Relaxed structures: LaAlTeSe

A uniaxial stress strained LaAlTeSe along [010]. Positive strain is tensile. Indices refer to the conventional cell of the ordered crystal (Pm). The atoms and the rest of the lattice relaxed, so that the only stress is the imposed one.

LaAlTeSe (Pm), relaxed in HSE06 (VASP):
{"group": "Pm", "cell": {"a": 4.369, "b": 12.898, "c": 6.127, "beta": 109.98}, "sites": [["Al", "1a", 0.6513, 0, 0.5803], ["Al", "2c", 0.6692, 0.3233, 0.6058], ["La", "1b", 0.0021, 0.5, 0.9969], ["La", "2c", 0.0143, 0.1563, 0.0008], ["Se", "1a", 0.5848, 0, 0.1628], ["Se", "2c", 0.31, 0.1612, 0.5897], ["Te", "1b", 0.2798, 0.5, 0.5773], ["Te", "2c", 0.5833, 0.3275, 0.1553]]}

LaAlTeSe (Pm), relaxed in PBEsol (VASP):
{"group": "Pm", "cell": {"a": 4.28, "b": 12.9, "c": 6.065, "beta": 110.16}, "sites": [["Al", "1a", 0.6575, 0, 0.582], ["Al", "2c", 0.6811, 0.3232, 0.6089], ["La", "1b", 0.0015, 0.5, 0.9988], ["La", "2c", 0.0145, 0.1558, 0.005], ["Se", "1a", 0.5845, 0, 0.1579], ["Se", "2c", 0.3002, 0.1614, 0.5887], ["Te", "1b", 0.274, 0.5, 0.5759], ["Te", "2c", 0.5812, 0.3276, 0.1505]]}

LaAlTeSe (Pm), relaxed in r2SCAN (VASP):
{"group": "Pm", "cell": {"a": 4.419, "b": 12.925, "c": 6.162, "beta": 110.1}, "sites": [["Al", "1a", 0.6486, 0, 0.5786], ["Al", "2c", 0.6625, 0.3226, 0.6044], ["La", "1b", 0.0029, 0.5, 0.9972], ["La", "2c", 0.0155, 0.1561, 0.001], ["Se", "1a", 0.5862, 0, 0.164], ["Se", "2c", 0.3131, 0.1604, 0.5894], ["Te", "1b", 0.2822, 0.5, 0.5786], ["Te", "2c", 0.5848, 0.3271, 0.1564]]}

LaAlTeSe (Pm), -0.75% uniaxial strain along [010], relaxed in HSE06 (VASP):
{"group": "Pm", "cell": {"a": 4.383, "b": 12.802, "c": 6.137, "beta": 110.01}, "sites": [["Al", "1a", 0.6512, 0, 0.5799], ["Al", "2c", 0.6683, 0.3233, 0.6054], ["La", "1b", 0.0023, 0.5, 0.9965], ["La", "2c", 0.0146, 0.1564, 0.0008], ["Se", "1a", 0.5857, 0, 0.1632], ["Se", "2c", 0.3095, 0.1612, 0.5897], ["Te", "1b", 0.279, 0.5, 0.5772], ["Te", "2c", 0.5843, 0.3276, 0.1559]]}

LaAlTeSe (Pm), -0.75% uniaxial strain along [010], relaxed in PBEsol (VASP):
{"group": "Pm", "cell": {"a": 4.295, "b": 12.803, "c": 6.076, "beta": 110.19}, "sites": [["Al", "1a", 0.6572, 0, 0.5815], ["Al", "2c", 0.6802, 0.3232, 0.6085], ["La", "1b", 0.0019, 0.5, 0.9985], ["La", "2c", 0.0148, 0.1559, 0.0048], ["Se", "1a", 0.5853, 0, 0.1584], ["Se", "2c", 0.2997, 0.1615, 0.5887], ["Te", "1b", 0.2734, 0.5, 0.5759], ["Te", "2c", 0.5822, 0.3276, 0.1511]]}

LaAlTeSe (Pm), -0.75% uniaxial strain along [010], relaxed in r2SCAN (VASP):
{"group": "Pm", "cell": {"a": 4.433, "b": 12.828, "c": 6.172, "beta": 110.13}, "sites": [["Al", "1a", 0.6483, 0, 0.5781], ["Al", "2c", 0.6618, 0.3227, 0.604], ["La", "1b", 0.0033, 0.5, 0.9971], ["La", "2c", 0.0157, 0.1562, 0.0007], ["Se", "1a", 0.587, 0, 0.1643], ["Se", "2c", 0.3125, 0.1605, 0.5894], ["Te", "1b", 0.2815, 0.5, 0.5787], ["Te", "2c", 0.5857, 0.3272, 0.1571]]}

LaAlTeSe (Pm), -1.5% uniaxial strain along [010], relaxed in HSE06 (VASP):
{"group": "Pm", "cell": {"a": 4.399, "b": 12.705, "c": 6.146, "beta": 110.04}, "sites": [["Al", "1a", 0.6508, 0, 0.5794], ["Al", "2c", 0.6672, 0.3233, 0.6049], ["La", "1b", 0.0028, 0.5, 0.9963], ["La", "2c", 0.0152, 0.1565, 0.0009], ["Se", "1a", 0.5866, 0, 0.1636], ["Se", "2c", 0.3088, 0.1613, 0.5897], ["Te", "1b", 0.2784, 0.5, 0.5772], ["Te", "2c", 0.5853, 0.3276, 0.1565]]}

LaAlTeSe (Pm), -1.5% uniaxial strain along [010], relaxed in PBEsol (VASP):
{"group": "Pm", "cell": {"a": 4.31, "b": 12.706, "c": 6.086, "beta": 110.22}, "sites": [["Al", "1a", 0.6569, 0, 0.581], ["Al", "2c", 0.6792, 0.3232, 0.608], ["La", "1b", 0.0024, 0.5, 0.9983], ["La", "2c", 0.0152, 0.1559, 0.0047], ["Se", "1a", 0.5862, 0, 0.1588], ["Se", "2c", 0.2991, 0.1616, 0.5888], ["Te", "1b", 0.2729, 0.5, 0.576], ["Te", "2c", 0.5832, 0.3277, 0.1518]]}

LaAlTeSe (Pm), -1.5% uniaxial strain along [010], relaxed in r2SCAN (VASP):
{"group": "Pm", "cell": {"a": 4.448, "b": 12.731, "c": 6.182, "beta": 110.15}, "sites": [["Al", "1a", 0.6478, 0, 0.5776], ["Al", "2c", 0.6612, 0.3228, 0.6036], ["La", "1b", 0.0038, 0.5, 0.9969], ["La", "2c", 0.016, 0.1562, 0.0006], ["Se", "1a", 0.5878, 0, 0.1647], ["Se", "2c", 0.3119, 0.1606, 0.5893], ["Te", "1b", 0.2808, 0.5, 0.5788], ["Te", "2c", 0.5867, 0.3273, 0.1577]]}

LaAlTeSe (Pm), -2.25% uniaxial strain along [010], relaxed in HSE06 (VASP):
{"group": "Pm", "cell": {"a": 4.414, "b": 12.609, "c": 6.157, "beta": 110.06}, "sites": [["Al", "1a", 0.6506, 0, 0.5789], ["Al", "2c", 0.6666, 0.3233, 0.6045], ["La", "1b", 0.0032, 0.5, 0.9961], ["La", "2c", 0.0152, 0.1565, 0.0007], ["Se", "1a", 0.5872, 0, 0.164], ["Se", "2c", 0.3083, 0.1614, 0.5897], ["Te", "1b", 0.2778, 0.5, 0.5773], ["Te", "2c", 0.5862, 0.3277, 0.1572]]}

LaAlTeSe (Pm), -2.25% uniaxial strain along [010], relaxed in PBEsol (VASP):
{"group": "Pm", "cell": {"a": 4.325, "b": 12.61, "c": 6.096, "beta": 110.25}, "sites": [["Al", "1a", 0.6564, 0, 0.5805], ["Al", "2c", 0.6783, 0.3231, 0.6075], ["La", "1b", 0.0028, 0.5, 0.9981], ["La", "2c", 0.0155, 0.156, 0.0046], ["Se", "1a", 0.587, 0, 0.1593], ["Se", "2c", 0.2985, 0.1616, 0.5888], ["Te", "1b", 0.2723, 0.5, 0.5761], ["Te", "2c", 0.5842, 0.3277, 0.1525]]}

LaAlTeSe (Pm), -2.25% uniaxial strain along [010], relaxed in r2SCAN (VASP):
{"group": "Pm", "cell": {"a": 4.463, "b": 12.634, "c": 6.192, "beta": 110.18}, "sites": [["Al", "1a", 0.6475, 0, 0.5771], ["Al", "2c", 0.6605, 0.3228, 0.6032], ["La", "1b", 0.0042, 0.5, 0.9967], ["La", "2c", 0.0162, 0.1564, 0.0006], ["Se", "1a", 0.5884, 0, 0.165], ["Se", "2c", 0.3113, 0.1607, 0.5893], ["Te", "1b", 0.2803, 0.5, 0.5789], ["Te", "2c", 0.5875, 0.3274, 0.1583]]}

LaAlTeSe (Pm), -2.25% uniaxial strain along [010], other dimensions held, relaxed in HSE06 (VASP):
{"group": "Pm", "cell": {"a": 4.369, "b": 12.609, "c": 6.128, "beta": 109.98}, "sites": [["Al", "1a", 0.6517, 0, 0.5795], ["Al", "2c", 0.6688, 0.3233, 0.6053], ["La", "1b", 0.003, 0.5, 0.9963], ["La", "2c", 0.0152, 0.1564, 0.0009], ["Se", "1a", 0.5881, 0, 0.164], ["Se", "2c", 0.3058, 0.1614, 0.589], ["Te", "1b", 0.2764, 0.5, 0.5764], ["Te", "2c", 0.5864, 0.3277, 0.1571]]}

LaAlTeSe (Pm), -2.25% uniaxial strain along [010], other dimensions held, relaxed in PBEsol (VASP):
{"group": "Pm", "cell": {"a": 4.28, "b": 12.61, "c": 6.065, "beta": 110.16}, "sites": [["Al", "1a", 0.6578, 0, 0.5811], ["Al", "2c", 0.6814, 0.3231, 0.6083], ["La", "1b", 0.0023, 0.5, 0.9981], ["La", "2c", 0.015, 0.1559, 0.0048], ["Se", "1a", 0.5874, 0, 0.1593], ["Se", "2c", 0.2961, 0.1617, 0.5881], ["Te", "1b", 0.2712, 0.5, 0.5751], ["Te", "2c", 0.5839, 0.3278, 0.1523]]}

LaAlTeSe (Pm), -2.25% uniaxial strain along [010], other dimensions held, relaxed in r2SCAN (VASP):
{"group": "Pm", "cell": {"a": 4.418, "b": 12.634, "c": 6.163, "beta": 110.1}, "sites": [["Al", "1a", 0.6489, 0, 0.5777], ["Al", "2c", 0.6624, 0.3228, 0.6038], ["La", "1b", 0.004, 0.5, 0.9968], ["La", "2c", 0.0163, 0.1563, 0.001], ["Se", "1a", 0.5893, 0, 0.165], ["Se", "2c", 0.3089, 0.1607, 0.5888], ["Te", "1b", 0.2787, 0.5, 0.5778], ["Te", "2c", 0.5877, 0.3274, 0.158]]}
